Relaxed structures: TiIr2Ga

In TiIr2Ga, a fraction x of the Ti atoms was replaced by Hf. Every composition used one cell of 8 atoms with 2 of these sites, and the atoms and the lattice relaxed.

TiIr2Ga (I4/mmm), relaxed in PBEsol (our DFT code):
{"group": "I4/mmm", "cell": {"a": 4.05, "c": 6.891}, "sites": [["Ga", "2b", 0, 0, 0.5], ["Ir", "4d", 0, 0.5, 0.25], ["Ti", "2a", 0, 0, 0]]}

TiIr2Ga (I4/mmm), relaxed in SOGGA (VASP):
{"group": "I4/mmm", "cell": {"a": 4.041, "c": 6.869}, "sites": [["Ga", "2b", 0, 0, 0.5], ["Ir", "4d", 0, 0.5, 0.25], ["Ti", "2a", 0, 0, 0]]}

TiIr2Ga (I4/mmm), relaxed in r2SCAN+SOC (our DFT code):
{"group": "I4/mmm", "cell": {"a": 4.073, "c": 6.899}, "sites": [["Ga", "2b", 0, 0, 0.5], ["Ir", "4d", 0, 0.5, 0.25], ["Ti", "2a", 0, 0, 0]]}

TiIr2Ga (started in I4/mmm), relaxed in HSE06 (our DFT code):
{"group": "Fmmm", "cell": {"a": 5.763, "b": 5.765, "c": 6.838}, "sites": [["Ga", "4b", 0, 0, 0.5], ["Ir", "8f", 0.25, 0.25, 0.25], ["Ti", "4a", 0, 0, 0]]}

HfTiIr4Ga2 (Cmmm), relaxed in PBEsol (our DFT code):
{"group": "Cmmm", "cell": {"a": 5.807, "b": 6.993, "c": 5.818}, "sites": [["Ga", "2b", 0, 0.5, 0], ["Ga", "2d", 0, 0, 0.5], ["Hf", "2a", 0, 0, 0], ["Ir", "8m", 0.25, 0.25, 0.2571], ["Ti", "2c", 0, 0.5, 0.5]]}

HfTiIr4Ga2 (Cmmm), relaxed in SOGGA (VASP):
{"group": "Cmmm", "cell": {"a": 5.792, "b": 6.965, "c": 5.801}, "sites": [["Ga", "2b", 0, 0.5, 0], ["Ga", "2d", 0, 0, 0.5], ["Hf", "2a", 0, 0, 0], ["Ir", "8m", 0.25, 0.25, 0.2567], ["Ti", "2c", 0, 0.5, 0.5]]}

HfTiIr4Ga2 (Cmmm), relaxed in r2SCAN+SOC (our DFT code):
{"group": "Cmmm", "cell": {"a": 5.839, "b": 7.0, "c": 5.85}, "sites": [["Ga", "2b", 0, 0.5, 0], ["Ga", "2d", 0, 0, 0.5], ["Hf", "2a", 0, 0, 0], ["Ir", "8m", 0.25, 0.25, 0.257], ["Ti", "2c", 0, 0.5, 0.5]]}

HfTiIr4Ga2 (Cmmm), relaxed in HSE06 (our DFT code):
{"group": "Cmmm", "cell": {"a": 5.849, "b": 6.947, "c": 5.859}, "sites": [["Ga", "2b", 0, 0.5, 0], ["Ga", "2d", 0, 0, 0.5], ["Hf", "2a", 0, 0, 0], ["Ir", "8m", 0.25, 0.25, 0.2576], ["Ti", "2c", 0, 0.5, 0.5]]}

HfIr2Ga (Fmmm), relaxed in r2SCAN (our DFT code):
{"group": "Fmmm", "cell": {"a": 5.921, "b": 5.922, "c": 7.108}, "sites": [["Ga", "4b", 0, 0, 0.5], ["Hf", "4a", 0, 0, 0], ["Ir", "8f", 0.25, 0.25, 0.25]]}

HfIr2Ga (Fmmm), relaxed in PBEsol (our DFT code):
{"group": "Fmmm", "cell": {"a": 5.883, "b": 5.884, "c": 7.109}, "sites": [["Ga", "4b", 0, 0, 0.5], ["Hf", "4a", 0, 0, 0], ["Ir", "8f", 0.25, 0.25, 0.25]]}

HfIr2Ga (Fmmm), relaxed in SOGGA (VASP):
{"group": "Fmmm", "cell": {"a": 5.864, "b": 5.865, "c": 7.076}, "sites": [["Ga", "4b", 0, 0, 0.5], ["Hf", "4a", 0, 0, 0], ["Ir", "8f", 0.25, 0.25, 0.25]]}

HfIr2Ga (started in Fmmm), relaxed in r2SCAN+SOC (our DFT code):
{"group": "I4/mmm", "cell": {"a": 4.182, "c": 7.117}, "sites": [["Ga", "2b", 0, 0, 0.5], ["Hf", "2a", 0, 0, 0], ["Ir", "4d", 0, 0.5, 0.25]]}

HfIr2Ga (Fmmm), relaxed in HSE06 (our DFT code):
{"group": "Fmmm", "cell": {"a": 5.924, "b": 5.928, "c": 7.08}, "sites": [["Ga", "4b", 0, 0, 0.5], ["Hf", "4a", 0, 0, 0], ["Ir", "8f", 0.25, 0.25, 0.25]]}
